Monoclinic Na3SbCo2O6 from first principles

The starting structure is Materials Project mp-19087.

r2SCAN: meta-GGA DFT (our DFT code), gave the structure
HSE06: hybrid DFT (our DFT code), at the r2SCAN geometry
PBEsol: plane-wave DFT (our DFT code), relaxed for itself

Computing times, on virtual CPUs of a shared AMD EPYC server
Method | k-points | One run
r2SCAN (our DFT code) | 6×6×5 | 67 s on 2 CPUs
r2SCAN (VASP) | 6×6×5 | not given
PBEsol (our DFT code) | 6×6×5 | 81 s on 1 CPU
r2SCAN+rVV10 (our DFT code) | 6×6×5 | 60 s on 1 CPU
HSE06 (our DFT code) | 3×3×3 | 1.8 min on 1 CPU
HISS (our DFT code) | 3×3×3 | 2.4 min on 1 CPU
PBEsol+DMFT (w2dynamics) | 8×8×6 | not given
One run is the wall time to compute the 12-atom cell from scratch, at fixed geometry with those k-points, plus any analysis of its bands, orbitals and charges, which differs between methods. Semilocal runs correct the energies, forces and stresses of HSE06 (our DFT code) and HISS (our DFT code) for a coarse k-mesh, and a single run's time leaves them out. DMFT's k-points and times are for primitive cells, which can have fewer atoms, and one run covers its bands and all the iterations of its loop.

Spin-orbit coupling is left out of the properties listed below, though the crystal holds Sb. The HSE06 k-mesh is coarse, which can put its gap about 0.1 eV off. Bulk Na3SbCo2O6 was computed with parallel spins. At its relaxed geometry under PBEsol, the lower of two antiparallel starts ends within 15 meV per magnetic atom, so the true order is left open. A review of the runs doubts the band gap and formation energy from r2SCAN (our DFT code) and r2SCAN+rVV10 (our DFT code), as the run may have ended in a false, metastable or unconverged electronic or spin state. A review of the runs doubts the band gap and formation energy from HSE06 (our DFT code), HISS (our DFT code) and PBEsol+DMFT (w2dynamics), as the result may owe much to the strain of another method's geometry.

Method | Band gap (eV) | Formation energy (eV/atom) | Spin moment per atom (μB) | Volume per atom (Å³)
r2SCAN | 0.10 | −1.576 | 0.50 | 10.89
HSE06 | 3.20 | n/a | 0.50 | n/a
PBEsol | 0.00 | −1.337 | 0.50 | 10.89

The r2SCAN gap is so narrow that the bands may be crossed or inverted. In VASP, r2SCAN gives a band gap of 0.00 eV. The hybrid HISS in our DFT code disagrees on the band gap, giving 4.41 eV. Dynamical mean-field theory (PBEsol+DMFT in w2dynamics; U = 8.1 eV and J = 0.88 eV on Co d; a static U of 8 eV on O p and 2 eV on Sb p) describes the paramagnet at 600 K. Such results depend on U and J, and a gap is typically 0.6 eV off. The paramagnet is an insulator, whose states are 93% Co d just below the gap and 23% just above. It has a gap of about 2.4 eV and unscreened d moments of up to 2.9 μB.

The measured ordered moment of Co is 1.79 μB at 2 K (quoted by Yan et al., 2019; it includes the orbital moment), while r2SCAN gives 2.64 μB.

At 0 K, PBEsol finds it unstable against strain.

The crystal is monoclinic (C2/m). Its primitive cell in POSCAR format:
Na3SbCo2O6
1.0
2.7225 -4.4966 0.022
2.7225 4.4966 0.022
-1.7949 0 5.3208
O Na Co Sb
6 3 2 1
Direct
0.2627 0.2627 0.7141
0.7373 0.7373 0.2859
0.8842 0.565 0.7036
0.1158 0.435 0.2964
0.435 0.1158 0.2964
0.565 0.8842 0.7036
0 0 0
0.6776 0.3224 0
0.3224 0.6776 0
0.847 0.153 0.5
0.153 0.847 0.5
0.5 0.5 0.5